Computed properties of SrPbLa4O8 (Amm2)

This crystal was modelled from SrLa2O4 (Cmcm) by replacing 50% of the Sr by Pb in an ordered pattern.

We optimised the atoms and lattice with plane-wave PBE in our DFT code, keeping the symmetry. We then ran the hybrid HSE06@PBE (GPAW) on the result.

Computing times, on virtual CPUs of a shared Intel Xeon (Granite Rapids) server
Method | k-points | One run
PBE (our DFT code) | 8×8×2 | 1.9 min on 1 CPU
r2SCAN (our DFT code) | 8×8×2 | 3.1 min on 1 CPU
HSE06@PBE (GPAW) | 4×4×1 | not given
One run is the wall time to compute the 14-atom cell from scratch, at fixed geometry with those k-points, plus any analysis of its bands, orbitals and charges, which differs between methods.

A machine-learned potential finds that this structure, once disturbed, distorts and gains at least 13 meV per atom. The HSE06@PBE k-mesh misses a band edge, which was reached by a step of 0.22 eV along the PBE bands. Spin-orbit coupling is left out of the properties listed below, though the crystal holds Pb.

Property | PBE | HSE06@PBE
Band gap (eV) | 3.01 | 4.34
Formation energy (eV/atom) | −2.881 | n/a
Volume per atom (Å³) | 18.00 | n/a
Harmonic-mean electron mass (m_e) | 1.818 | n/a

In PBE the gap is indirect; the valence edge is mainly O p; the conduction edge is mainly La d. In Quantum ESPRESSO, PBE gives a harmonic-mean electron mass of 1.244 m_e. PBEsol in the program Quantum ESPRESSO disagrees on the harmonic-mean electron mass, giving 1.208 m_e.

At 0 K, PBE finds it unstable, with imaginary vibration at the zone centre (down to 53i cm⁻¹).

The crystal is orthorhombic (Amm2). Its primitive cell in extended XYZ format, in Å:
14
Lattice="1.8045 -5.975 0 1.8045 5.975 0 0 0 11.6887" pbc="T T T"
O 1.804 5.965 11.64
O 1.804 5.965 5.893
O 1.804 -0.316 2.922
O 1.804 -2.813 7.151
O 1.804 -2.813 10.382
O 1.804 0.354 8.767
O 1.804 2.887 4.681
O 1.804 2.887 1.163
Pb 1.804 -4.733 2.922
Sr 1.804 4.65 8.767
La 1.804 -1.611 5.03
La 1.804 -1.611 0.815
La 1.804 1.569 6.735
La 1.804 1.569 10.798